Crystal record: AlZrSc5Sn (Amm2)

This crystal was modelled from MgZr6Sn (P-6m2) by replacing 83.3% of the Zr by Sc in an ordered pattern, then replacing Mg by Al.

The geometry is from r2SCAN (our DFT code, 500 eV cutoff) under symmetry constraints. Values from the hybrid HSE06 (our DFT code), PBEsol (our DFT code) and the machine-learned potential MACE-MPA-0 follow a separate relaxation.

Computing times, on virtual CPUs of a shared AMD EPYC server
Method | k-points | One run
r2SCAN (our DFT code) | 7×7×8 | 2.2 min on 1 CPU
r2SCAN (VASP) | 7×7×8 | not given
PBEsol (our DFT code) | 7×7×8 | 95 s on 1 CPU
HSE06 (our DFT code) | 6×6×7 | 2.2 min on 6 CPUs
MACE-MPA-0 | n/a | under 1 s on 1 CPU
One run is the wall time to compute the 8-atom cell from scratch, at fixed geometry with those k-points, plus any analysis of its bands, orbitals and charges, which differs between methods.

HSE06 tends to make a metal's bands too wide and its moments too large, so a GGA is often nearer to measurement. The density of states is a broadened average over interpolated bands, and can be 20% or more from the value at the Fermi level itself. The k-mesh alone can make changes of about 3% in the density of states, so its trend here is hardly resolved.

Orthorhombic, Amm2 (No. 38), with a = 5.101 Å, b = 6.316 Å, c = 10.996 Å
Al 2a (0, 0, 0.0007)
Sc 4d (0, 0.244, 0.2527), 4e (1/2, 0.249, 0.0789), 2b (1/2, 0, 0.8393)
Zr 2a (0, 0, 0.4987)
Sn 2b (1/2, 0, 0.3313)

Method | Formation energy (eV/atom) | Volume per atom (Å³) | Bulk modulus (GPa) | Density of states at E_F (states/eV per atom)
r2SCAN | −0.373 | 22.14 | n/a | 1.47
HSE06 | −0.366 | 22.27 | n/a | 1.02
PBEsol | −0.368 | 21.34 | n/a | 1.56
MACE-MPA-0 | −0.354 | 22.06 | 68 | n/a

It has no band gap in r2SCAN, and the states at the Fermi level are mainly Sc d. It has none in HSE06 either.

At 0 K, MACE-MPA-0 finds no imaginary vibration in a supercell of 64 atoms.